Relaxed structures: HfZr2N3

In HfZr2N3, a fraction x of the Hf atoms was replaced by Mo. Every composition used one cell of 12 atoms with 2 of these sites, and the atoms and the lattice relaxed.

HfZr2N3 (P21/m), relaxed in r2SCAN (our DFT code):
{"group": "P2_1/m", "cell": {"a": 5.613, "b": 3.22, "c": 7.908, "beta": 90.15}, "sites": [["Hf", "2e", 0.0845, 0.75, 0.668], ["N", "2e", 0.0771, 0.75, 0.1711], ["N", "2e", 0.2382, 0.25, 0.502], ["N", "2e", 0.4098, 0.75, 0.8304], ["Zr", "2e", 0.2541, 0.25, 0.0025], ["Zr", "2e", 0.4186, 0.75, 0.3341]]}

HfZr2N3 (P21/m), relaxed in rMS-RPBEl (VASP):
{"group": "P2_1/m", "cell": {"a": 5.614, "b": 3.222, "c": 7.91, "beta": 90.16}, "sites": [["Hf", "2e", 0.0844, 0.75, 0.6678], ["N", "2e", 0.077, 0.75, 0.1716], ["N", "2e", 0.2376, 0.25, 0.5022], ["N", "2e", 0.4097, 0.75, 0.8303], ["Zr", "2e", 0.2535, 0.25, 0.0025], ["Zr", "2e", 0.4184, 0.75, 0.3343]]}

HfZr2N3 (P21/m), relaxed in HISS (our DFT code):
{"group": "P2_1/m", "cell": {"a": 5.581, "b": 3.201, "c": 7.864, "beta": 90.15}, "sites": [["Hf", "2e", 0.0848, 0.75, 0.6681], ["N", "2e", 0.0777, 0.75, 0.1703], ["N", "2e", 0.2393, 0.25, 0.5015], ["N", "2e", 0.4104, 0.75, 0.8308], ["Zr", "2e", 0.2544, 0.25, 0.0025], ["Zr", "2e", 0.4187, 0.75, 0.3339]]}

HfMoZr4N6 (Pm), relaxed in PBEsol (our DFT code):
{"group": "Pm", "cell": {"a": 5.503, "b": 3.194, "c": 7.776, "beta": 90.13}, "sites": [["Hf", "1a", 0.0801, 0, 0.3426], ["Mo", "1b", 0.9126, 0.5, 0.6687], ["N", "1a", 0.0856, 0, 0.8283], ["N", "1a", 0.413, 0, 0.1683], ["N", "1a", 0.7529, 0, 0.5018], ["N", "1b", 0.2478, 0.5, 0.4995], ["N", "1b", 0.5792, 0.5, 0.8319], ["N", "1b", 0.921, 0.5, 0.1699], ["Zr", "1a", 0.4208, 0, 0.6658], ["Zr", "1a", 0.753, 0, 0.9906], ["Zr", "1b", 0.2473, 0.5, 0.9998], ["Zr", "1b", 0.5867, 0.5, 0.3327]]}

HfMoZr4N6 (Pm), relaxed in rMS-RPBEl (VASP):
{"group": "Pm", "cell": {"a": 5.556, "b": 3.218, "c": 7.837, "beta": 90.06}, "sites": [["Hf", "1a", 0.0792, 0, 0.3448], ["Mo", "1b", 0.9122, 0.5, 0.6686], ["N", "1a", 0.0887, 0, 0.83], ["N", "1a", 0.4119, 0, 0.1689], ["N", "1a", 0.7511, 0, 0.4995], ["N", "1b", 0.2492, 0.5, 0.4977], ["N", "1b", 0.5761, 0.5, 0.8326], ["N", "1b", 0.9223, 0.5, 0.1711], ["Zr", "1a", 0.4217, 0, 0.6656], ["Zr", "1a", 0.7536, 0, 0.9885], ["Zr", "1b", 0.2464, 0.5, 0.0015], ["Zr", "1b", 0.5876, 0.5, 0.3311]]}

HfMoZr4N6 (Pm), relaxed in HISS (our DFT code):
{"group": "Pm", "cell": {"a": 5.53, "b": 3.193, "c": 7.78, "beta": 90.1}, "sites": [["Hf", "1b", 0.0784, 0.5, 0.6526], ["Mo", "1a", 0.9141, 0, 0.3318], ["N", "1a", 0.2559, 0, 0.5031], ["N", "1a", 0.5715, 0, 0.1664], ["N", "1a", 0.9211, 0, 0.8299], ["N", "1b", 0.0938, 0.5, 0.1658], ["N", "1b", 0.4132, 0.5, 0.8319], ["N", "1b", 0.7439, 0.5, 0.503], ["Zr", "1a", 0.2456, 0, 0.997], ["Zr", "1a", 0.588, 0, 0.6705], ["Zr", "1b", 0.4204, 0.5, 0.3334], ["Zr", "1b", 0.7541, 0.5, 0.0147]]}

HfMoZr4N6 (Pm), relaxed in HSE06 (our DFT code):
{"group": "Pm", "cell": {"a": 5.531, "b": 3.199, "c": 7.796, "beta": 90.04}, "sites": [["Hf", "1b", 0.0789, 0.5, 0.6538], ["Mo", "1a", 0.9129, 0, 0.3314], ["N", "1a", 0.2534, 0, 0.5019], ["N", "1a", 0.5739, 0, 0.1669], ["N", "1a", 0.9211, 0, 0.8301], ["N", "1b", 0.0911, 0.5, 0.168], ["N", "1b", 0.4132, 0.5, 0.8318], ["N", "1b", 0.7467, 0.5, 0.5013], ["Zr", "1a", 0.2462, 0, 0.9978], ["Zr", "1a", 0.5877, 0, 0.6699], ["Zr", "1b", 0.4213, 0.5, 0.3336], ["Zr", "1b", 0.7537, 0.5, 0.0135]]}

MoZr2N3 (P21/m), unstable to distortion according to a learned potential, relaxed in PBEsol (our DFT code):
{"group": "P2_1/m", "cell": {"a": 5.445, "b": 3.147, "c": 7.774, "beta": 91.25}, "sites": [["Mo", "2e", 0.1003, 0.25, 0.3233], ["N", "2e", 0.0875, 0.25, 0.8309], ["N", "2e", 0.2306, 0.75, 0.4978], ["N", "2e", 0.4352, 0.25, 0.1662], ["Zr", "2e", 0.2454, 0.75, 0.0119], ["Zr", "2e", 0.4104, 0.25, 0.6621]]}

MoZr2N3 (P21/m), unstable to distortion according to a learned potential, relaxed in rMS-RPBEl (VASP):
{"group": "P2_1/m", "cell": {"a": 5.536, "b": 3.176, "c": 7.814, "beta": 90.81}, "sites": [["Mo", "2e", 0.0913, 0.25, 0.3191], ["N", "2e", 0.0929, 0.25, 0.8374], ["N", "2e", 0.2375, 0.75, 0.4932], ["N", "2e", 0.441, 0.25, 0.1701], ["Zr", "2e", 0.2445, 0.75, 0.0209], ["Zr", "2e", 0.3915, 0.25, 0.6622]]}
